Monoclinic MnFePt4Ni4 from first principles

MnFePt4Ni4 was derived from FePt2Ni2 (R-3m; itself made from Ni by substitution) by replacing 50% of the Fe by Mn in an ordered pattern.

Structure relaxed by r2SCAN in our DFT code. Relaxed separately: the hybrid HSE06 (our DFT code).

Computing times, on virtual CPUs of a shared AMD EPYC server
Method | k-points | One run
r2SCAN (our DFT code) | 13×7×3 | 1.9 min on 2 CPUs
OFR2 (VASP) | 13×7×3 | not given
r2SCAN+rVV10 (our DFT code) | 13×7×3 | 67 s on 2 CPUs
HSE06 (our DFT code) | 12×7×3 | 1.7 min on 16 CPUs
PBEsol+DMFT (w2dynamics) | 14×8×4 | not given
One run is the wall time to compute the 10-atom cell from scratch, at fixed geometry with those k-points, plus any analysis of its bands, orbitals and charges, which differs between methods. DMFT's k-points and times are for primitive cells, which can have fewer atoms, and one run covers its bands and all the iterations of its loop.

r2SCAN tends to overstate a metal's moments. The formation energy's elemental references include antiferromagnetic fcc Mn. HSE06 tends to make a metal's bands too wide and its moments too large, so a GGA is often nearer to measurement. Bulk MnFePt4Ni4 was computed with parallel spins. At its relaxed geometry under PBEsol, the lower of two antiparallel starts ends about 15 meV per magnetic atom lower, so the moment, gap and stability given are not the ground state's. That test may not hold for r2SCAN, which finds much larger moments.

{"space_group": "P2/m (No. 10)", "abc_angstrom": [4.679, 2.695, 10.627], "angles": [90, 98.46, 90], "sites": [["Mn", "1f", 0, 0.5, 0.5], ["Fe", "1g", 0.5, 0, 0.5], ["Ni", "2m", 0.1192, 0, 0.3174], ["Ni", "2n", 0.598, 0.5, 0.3203], ["Pt", "2m", 0.7075, 0, 0.1174], ["Pt", "2n", 0.2064, 0.5, 0.114]]}

Property | Method and value
Formation energy (eV/atom) | r2SCAN gives −0.057, HSE06 gives −0.165
Spin moment per atom (μB) | r2SCAN gives 1.06, HSE06 gives 1.19
Volume per atom (Å³) | r2SCAN gives 13.25, HSE06 gives 13.59

It has no band gap in r2SCAN, and the states at the Fermi level are mainly Ni d and Pt d. It has none in HSE06 either. The hybrid HISS in our DFT code has no result, as it relaxes the crystal to another structure. Dynamical mean-field theory (PBEsol+DMFT in w2dynamics; U = 6.6 eV and J = 0.82 eV on Fe d; U = 6 eV and J = 0.76 eV on Mn d; U = 8.5 eV and J = 0.93 eV on Ni d) describes the paramagnet at 600 K. Such results depend on U and J. The paramagnet is a bad metal, in which d electrons of Mn and Fe scatter too strongly to form quasiparticles, so it has no mass enhancement. It has unscreened d moments of up to 3.6 μB.

At 0 K, r2SCAN finds no imaginary vibration at the zone centre, though the machine-learned potential SevenNet-0 finds almost no stiffness against one strain.